Relaxed structures: Ga2Al8P4Sb5As

Biaxial strain was applied to Ga2Al8P4Sb5As in the (001) plane. Positive strain is tensile. Indices refer to the conventional cell of the ordered crystal (C2). The atoms and the rest of the lattice relaxed, so that the only stress is the imposed one.

Ga2Al8P4Sb5As (C2), -1% biaxial strain in the (001) plane, relaxed in HSE06 (VASP):
{"group": "C2", "cell": {"a": 5.767, "b": 28.94, "c": 5.879, "beta": 90.04}, "sites": [["Al", "4c", 0.2353, 0.9534, 0.7648], ["Al", "4c", 0.2468, 0.3425, 0.746], ["Al", "4c", 0.2479, 0.6439, 0.253], ["Al", "4c", 0.2496, 0.7545, 0.7528], ["As", "2a", 0, 0.0054, 0], ["Ga", "4c", 0.2427, 0.0556, 0.2423], ["P", "2a", 0, 0.6002, 0], ["P", "2a", 0, 0.7994, 0], ["P", "2b", 0, 0.1, 0.5], ["P", "2b", 0, 0.2977, 0.5], ["Sb", "2a", 0, 0.1985, 0], ["Sb", "2a", 0, 0.3979, 0], ["Sb", "2b", 0, 0.5033, 0.5], ["Sb", "2b", 0, 0.6998, 0.5], ["Sb", "2b", 0, 0.8981, 0.5]]}

Ga2Al8P4Sb5As (C2), -1% biaxial strain in the (001) plane, relaxed in PBEsol (VASP):
{"group": "C2", "cell": {"a": 5.767, "b": 28.901, "c": 5.882, "beta": 90.03}, "sites": [["Al", "4c", 0.2346, 0.9536, 0.7657], ["Al", "4c", 0.2466, 0.3423, 0.7454], ["Al", "4c", 0.2478, 0.6435, 0.2534], ["Al", "4c", 0.2495, 0.7545, 0.7533], ["As", "2a", 0, 0.006, 0], ["Ga", "4c", 0.243, 0.0558, 0.2426], ["P", "2a", 0, 0.6001, 0], ["P", "2a", 0, 0.7995, 0], ["P", "2b", 0, 0.0998, 0.5], ["P", "2b", 0, 0.2974, 0.5], ["Sb", "2a", 0, 0.1983, 0], ["Sb", "2a", 0, 0.3979, 0], ["Sb", "2b", 0, 0.5035, 0.5], ["Sb", "2b", 0, 0.6998, 0.5], ["Sb", "2b", 0, 0.8982, 0.5]]}

Ga2Al8P4Sb5As (C2), -1% biaxial strain in the (001) plane, relaxed in r2SCAN (VASP):
{"group": "C2", "cell": {"a": 5.776, "b": 28.962, "c": 5.888, "beta": 90.05}, "sites": [["Al", "4c", 0.2351, 0.4535, 0.265], ["Al", "4c", 0.2468, 0.8425, 0.246], ["Al", "4c", 0.2479, 0.1437, 0.7531], ["Al", "4c", 0.2496, 0.2545, 0.2526], ["As", "2b", 0, 0.5055, 0.5], ["Ga", "4c", 0.2424, 0.5556, 0.7419], ["P", "2a", 0, 0.6, 0], ["P", "2a", 0, 0.7977, 0], ["P", "2b", 0, 0.1002, 0.5], ["P", "2b", 0, 0.2994, 0.5], ["Sb", "2a", 0, 0.0036, 0], ["Sb", "2a", 0, 0.1997, 0], ["Sb", "2a", 0, 0.3982, 0], ["Sb", "2b", 0, 0.6984, 0.5], ["Sb", "2b", 0, 0.898, 0.5]]}

Ga2Al8P4Sb5As (C2), +1% biaxial strain in the (001) plane, relaxed in HSE06 (VASP):
{"group": "C2", "cell": {"a": 5.884, "b": 29.525, "c": 5.773, "beta": 90.04}, "sites": [["Al", "4c", 0.2358, 0.4533, 0.2647], ["Al", "4c", 0.2469, 0.8428, 0.2462], ["Al", "4c", 0.2479, 0.144, 0.7528], ["Al", "4c", 0.2496, 0.2543, 0.2525], ["As", "2b", 0, 0.5051, 0.5], ["Ga", "4c", 0.2425, 0.5554, 0.7424], ["P", "2a", 0, 0.6001, 0], ["P", "2a", 0, 0.7978, 0], ["P", "2b", 0, 0.1002, 0.5], ["P", "2b", 0, 0.2993, 0.5], ["Sb", "2a", 0, 0.0034, 0], ["Sb", "2a", 0, 0.1998, 0], ["Sb", "2a", 0, 0.3981, 0], ["Sb", "2b", 0, 0.6986, 0.5], ["Sb", "2b", 0, 0.898, 0.5]]}

Ga2Al8P4Sb5As (C2), +1% biaxial strain in the (001) plane, relaxed in PBEsol (VASP):
{"group": "C2", "cell": {"a": 5.883, "b": 29.485, "c": 5.766, "beta": 90.03}, "sites": [["Al", "4c", 0.2351, 0.9535, 0.7655], ["Al", "4c", 0.2467, 0.3426, 0.7458], ["Al", "4c", 0.2477, 0.6437, 0.2531], ["Al", "4c", 0.2496, 0.7544, 0.753], ["As", "2a", 0, 0.0057, 0], ["Ga", "4c", 0.2428, 0.0556, 0.2426], ["P", "2a", 0, 0.6, 0], ["P", "2a", 0, 0.7994, 0], ["P", "2b", 0, 0.0998, 0.5], ["P", "2b", 0, 0.2976, 0.5], ["Sb", "2a", 0, 0.1983, 0], ["Sb", "2a", 0, 0.398, 0], ["Sb", "2b", 0, 0.5036, 0.5], ["Sb", "2b", 0, 0.6997, 0.5], ["Sb", "2b", 0, 0.8982, 0.5]]}

Ga2Al8P4Sb5As (C2), +1% biaxial strain in the (001) plane, relaxed in r2SCAN (VASP):
{"group": "C2", "cell": {"a": 5.893, "b": 29.547, "c": 5.779, "beta": 90.06}, "sites": [["Al", "4c", 0.2354, 0.4535, 0.2651], ["Al", "4c", 0.2469, 0.8427, 0.2462], ["Al", "4c", 0.2478, 0.1438, 0.7527], ["Al", "4c", 0.2497, 0.2543, 0.2524], ["As", "2b", 0, 0.5053, 0.5], ["Ga", "4c", 0.2425, 0.5555, 0.7426], ["P", "2a", 0, 0.6, 0], ["P", "2a", 0, 0.7978, 0], ["P", "2b", 0, 0.1001, 0.5], ["P", "2b", 0, 0.2993, 0.5], ["Sb", "2a", 0, 0.0035, 0], ["Sb", "2a", 0, 0.1997, 0], ["Sb", "2a", 0, 0.3982, 0], ["Sb", "2b", 0, 0.6985, 0.5], ["Sb", "2b", 0, 0.8981, 0.5]]}

Ga2Al8P4Sb5As (C2), +2% biaxial strain in the (001) plane, relaxed in HSE06 (VASP):
{"group": "C2", "cell": {"a": 5.942, "b": 29.817, "c": 5.715, "beta": 90.05}, "sites": [["Al", "4c", 0.2359, 0.4533, 0.2646], ["Al", "4c", 0.2469, 0.8428, 0.2463], ["Al", "4c", 0.2479, 0.1441, 0.7527], ["Al", "4c", 0.2497, 0.2543, 0.2524], ["As", "2b", 0, 0.505, 0.5], ["Ga", "4c", 0.2424, 0.5553, 0.7425], ["P", "2a", 0, 0.6001, 0], ["P", "2a", 0, 0.7979, 0], ["P", "2b", 0, 0.1001, 0.5], ["P", "2b", 0, 0.2993, 0.5], ["Sb", "2a", 0, 0.0034, 0], ["Sb", "2a", 0, 0.1998, 0], ["Sb", "2a", 0, 0.3981, 0], ["Sb", "2b", 0, 0.6986, 0.5], ["Sb", "2b", 0, 0.8981, 0.5]]}

Ga2Al8P4Sb5As (C2), +2% biaxial strain in the (001) plane, relaxed in PBEsol (VASP):
{"group": "C2", "cell": {"a": 5.942, "b": 29.777, "c": 5.707, "beta": 90.04}, "sites": [["Al", "4c", 0.2353, 0.4535, 0.2654], ["Al", "4c", 0.2467, 0.8427, 0.2459], ["Al", "4c", 0.2477, 0.1438, 0.753], ["Al", "4c", 0.2496, 0.2544, 0.2529], ["As", "2b", 0, 0.5056, 0.5], ["Ga", "4c", 0.2426, 0.5555, 0.7427], ["P", "2a", 0, 0.5998, 0], ["P", "2a", 0, 0.7977, 0], ["P", "2b", 0, 0.0999, 0.5], ["P", "2b", 0, 0.2994, 0.5], ["Sb", "2a", 0, 0.0036, 0], ["Sb", "2a", 0, 0.1997, 0], ["Sb", "2a", 0, 0.3982, 0], ["Sb", "2b", 0, 0.6984, 0.5], ["Sb", "2b", 0, 0.8981, 0.5]]}

Ga2Al8P4Sb5As (C2), +2% biaxial strain in the (001) plane, relaxed in r2SCAN (VASP):
{"group": "C2", "cell": {"a": 5.951, "b": 29.84, "c": 5.724, "beta": 90.06}, "sites": [["Al", "4c", 0.2356, 0.4534, 0.265], ["Al", "4c", 0.2469, 0.8428, 0.2463], ["Al", "4c", 0.2478, 0.1439, 0.7526], ["Al", "4c", 0.2497, 0.2543, 0.2523], ["As", "2b", 0, 0.5052, 0.5], ["Ga", "4c", 0.2424, 0.5554, 0.7428], ["P", "2a", 0, 0.6, 0], ["P", "2a", 0, 0.7979, 0], ["P", "2b", 0, 0.1001, 0.5], ["P", "2b", 0, 0.2993, 0.5], ["Sb", "2a", 0, 0.0035, 0], ["Sb", "2a", 0, 0.1997, 0], ["Sb", "2a", 0, 0.3982, 0], ["Sb", "2b", 0, 0.6985, 0.5], ["Sb", "2b", 0, 0.8981, 0.5]]}

Ga2Al8P4Sb5As (C2), +2% biaxial strain in the (001) plane, other dimensions held, relaxed in HSE06 (VASP):
{"group": "C2", "cell": {"a": 5.942, "b": 29.817, "c": 5.825, "beta": 90.04}, "sites": [["Al", "4c", 0.2362, 0.4532, 0.2642], ["Al", "4c", 0.247, 0.8429, 0.2464], ["Al", "4c", 0.2479, 0.1442, 0.7526], ["Al", "4c", 0.2497, 0.2542, 0.2521], ["As", "2b", 0, 0.505, 0.5], ["Ga", "4c", 0.2424, 0.5553, 0.7425], ["P", "2a", 0, 0.6001, 0], ["P", "2a", 0, 0.7979, 0], ["P", "2b", 0, 0.1002, 0.5], ["P", "2b", 0, 0.2993, 0.5], ["Sb", "2a", 0, 0.0034, 0], ["Sb", "2a", 0, 0.1998, 0], ["Sb", "2a", 0, 0.3981, 0], ["Sb", "2b", 0, 0.6987, 0.5], ["Sb", "2b", 0, 0.898, 0.5]]}

Ga2Al8P4Sb5As (C2), +2% biaxial strain in the (001) plane, other dimensions held, relaxed in PBEsol (VASP):
{"group": "C2", "cell": {"a": 5.942, "b": 29.777, "c": 5.825, "beta": 90.03}, "sites": [["Al", "4c", 0.2356, 0.4534, 0.2649], ["Al", "4c", 0.2468, 0.8427, 0.2462], ["Al", "4c", 0.2478, 0.1438, 0.7529], ["Al", "4c", 0.2497, 0.2543, 0.2525], ["As", "2b", 0, 0.5055, 0.5], ["Ga", "4c", 0.2427, 0.5555, 0.7426], ["P", "2a", 0, 0.5999, 0], ["P", "2a", 0, 0.7978, 0], ["P", "2b", 0, 0.1, 0.5], ["P", "2b", 0, 0.2993, 0.5], ["Sb", "2a", 0, 0.0037, 0], ["Sb", "2a", 0, 0.1997, 0], ["Sb", "2a", 0, 0.3982, 0], ["Sb", "2b", 0, 0.6984, 0.5], ["Sb", "2b", 0, 0.898, 0.5]]}

Ga2Al8P4Sb5As (C2), +2% biaxial strain in the (001) plane, other dimensions held, relaxed in r2SCAN (VASP):
{"group": "C2", "cell": {"a": 5.951, "b": 29.84, "c": 5.834, "beta": 90.06}, "sites": [["Al", "4c", 0.2359, 0.4534, 0.2645], ["Al", "4c", 0.247, 0.8428, 0.2465], ["Al", "4c", 0.248, 0.144, 0.7527], ["Al", "4c", 0.2497, 0.2543, 0.2521], ["As", "2b", 0, 0.5051, 0.5], ["Ga", "4c", 0.2425, 0.5554, 0.7423], ["P", "2a", 0, 0.6001, 0], ["P", "2a", 0, 0.7979, 0], ["P", "2b", 0, 0.1002, 0.5], ["P", "2b", 0, 0.2992, 0.5], ["Sb", "2a", 0, 0.0036, 0], ["Sb", "2a", 0, 0.1997, 0], ["Sb", "2a", 0, 0.3982, 0], ["Sb", "2b", 0, 0.6985, 0.5], ["Sb", "2b", 0, 0.8981, 0.5]]}
